Relaxed structures: BP

The amount of Cu in BP was varied, by putting it in place of one B atom in cells of 54, 32 and 16 atoms. In each cell the atoms and the lattice relaxed.

BP (F-43m), relaxed in SOGGA (VASP):
{"group": "F-43m", "cell": {"a": 4.51}, "sites": [["B", "4a", 0, 0, 0], ["P", "4c", 0.25, 0.25, 0.25]]}

Cu substituting for B in BP (F-43m), 3.7% Cu, spin-polarized, relaxed in r2SCAN (VASP):
{"group": "F-43m", "cell": {"a": 13.668}, "sites": [["B", "16e", 0.1665, 0.1665, 0.6665], ["B", "16e", 0.1666, 0.1666, 0.3334], ["B", "24f", 0, 0, 0.3334], ["B", "48h", 0.0002, 0.1677, 0.1677], ["Cu", "4a", 0, 0, 0], ["P", "4d", 0.25, 0.25, 0.75], ["P", "16e", 0.0833, 0.0833, 0.4167], ["P", "16e", 0.0901, 0.0901, 0.0901], ["P", "24g", 0.0832, 0.25, 0.25], ["P", "48h", 0.0831, 0.0831, 0.75]]}

Cu substituting for B in BP (F-43m), 3.7% Cu, spin-polarized, relaxed in PBEsol (VASP):
{"group": "F-43m", "cell": {"a": 13.633}, "sites": [["B", "16e", 0.1665, 0.1665, 0.6665], ["B", "16e", 0.1666, 0.1666, 0.3334], ["B", "24f", 0, 0, 0.3334], ["B", "48h", 0.0001, 0.1678, 0.1678], ["Cu", "4a", 0, 0, 0], ["P", "4d", 0.25, 0.25, 0.75], ["P", "16e", 0.0833, 0.0833, 0.4167], ["P", "16e", 0.0903, 0.0903, 0.0903], ["P", "24g", 0.0832, 0.25, 0.25], ["P", "48h", 0.0832, 0.0832, 0.7501]]}

Cu substituting for B in BP (F-43m), 3.7% Cu, spin-polarized, relaxed in SOGGA (VASP):
{"group": "F-43m", "cell": {"a": 13.598}, "sites": [["B", "16e", 0.1665, 0.1665, 0.6665], ["B", "16e", 0.1666, 0.1666, 0.3334], ["B", "24f", 0, 0, 0.3334], ["B", "48h", 0, 0.1678, 0.1678], ["Cu", "4a", 0, 0, 0], ["P", "4d", 0.25, 0.25, 0.75], ["P", "16e", 0.0833, 0.0833, 0.4167], ["P", "16e", 0.0903, 0.0903, 0.0903], ["P", "24g", 0.0832, 0.25, 0.25], ["P", "48h", 0.0832, 0.0832, 0.7501]]}

Cu substituting for B in BP (F-43m), 6.25% Cu, spin-polarized, relaxed in r2SCAN (VASP):
{"group": "I-43m", "cell": {"a": 9.143}, "sites": [["B", "6b", 0, 0, 0.5], ["B", "24g", 0.0007, 0.2527, 0.2527], ["Cu", "2a", 0, 0, 0], ["P", "8c", 0.1358, 0.1358, 0.1358], ["P", "24g", 0.1231, 0.1231, 0.6251]]}

Cu substituting for B in BP (F-43m), 6.25% Cu, spin-polarized, relaxed in PBEsol (VASP):
{"group": "I-43m", "cell": {"a": 9.118}, "sites": [["B", "6b", 0, 0, 0.5], ["B", "24g", 0.0005, 0.2528, 0.2528], ["Cu", "2a", 0, 0, 0], ["P", "8c", 0.136, 0.136, 0.136], ["P", "24g", 0.1231, 0.1231, 0.6251]]}

Cu substituting for B in BP (F-43m), 6.25% Cu, spin-polarized, relaxed in SOGGA (VASP):
{"group": "I-43m", "cell": {"a": 9.094}, "sites": [["B", "6b", 0, 0, 0.5], ["B", "24g", 0.0003, 0.2528, 0.2528], ["Cu", "2a", 0, 0, 0], ["P", "8c", 0.136, 0.136, 0.136], ["P", "24g", 0.1231, 0.1231, 0.6251]]}

Cu substituting for B in BP (F-43m), 12.5% Cu, relaxed in r2SCAN (VASP):
{"group": "F-43m", "cell": {"a": 9.228}, "sites": [["B", "4b", 0, 0, 0.5], ["B", "24g", 0.0006, 0.25, 0.25], ["Cu", "4a", 0, 0, 0], ["P", "16e", 0.1246, 0.1246, 0.6246], ["P", "16e", 0.1326, 0.1326, 0.1326]]}

Cu substituting for B in BP (F-43m), 12.5% Cu, relaxed in PBEsol (VASP):
{"group": "F-43m", "cell": {"a": 9.201}, "sites": [["B", "4b", 0, 0, 0.5], ["B", "24g", 0.0003, 0.25, 0.25], ["Cu", "4a", 0, 0, 0], ["P", "16e", 0.1247, 0.1247, 0.6247], ["P", "16e", 0.1329, 0.1329, 0.1329]]}

Cu substituting for B in BP (F-43m), 12.5% Cu, relaxed in SOGGA (VASP):
{"group": "F-43m", "cell": {"a": 9.175}, "sites": [["B", "4b", 0, 0, 0.5], ["B", "24g", 0.0001, 0.25, 0.25], ["Cu", "4a", 0, 0, 0], ["P", "16e", 0.1247, 0.1247, 0.6247], ["P", "16e", 0.133, 0.133, 0.133]]}

Cu substituting for B in BP (F-43m), 12.5% Cu, relaxed in LDA (Quantum ESPRESSO):
{"group": "F-43m", "cell": {"a": 9.141}, "sites": [["B", "4b", 0, 0, 0.5], ["B", "24g", 0.0002, 0.25, 0.25], ["Cu", "4a", 0, 0, 0], ["P", "16e", 0.1247, 0.1247, 0.6247], ["P", "16e", 0.1328, 0.1328, 0.1328]]}

Cu substituting for B in BP (F-43m), 12.5% Cu, relaxed in rSCAN (GPAW):
{"group": "F-43m", "cell": {"a": 9.231}, "sites": [["B", "4b", 0, 0, 0.5], ["B", "24g", 0.0006, 0.25, 0.25], ["Cu", "4a", 0, 0, 0], ["P", "16e", 0.1246, 0.1246, 0.6246], ["P", "16e", 0.1328, 0.1328, 0.1328]]}
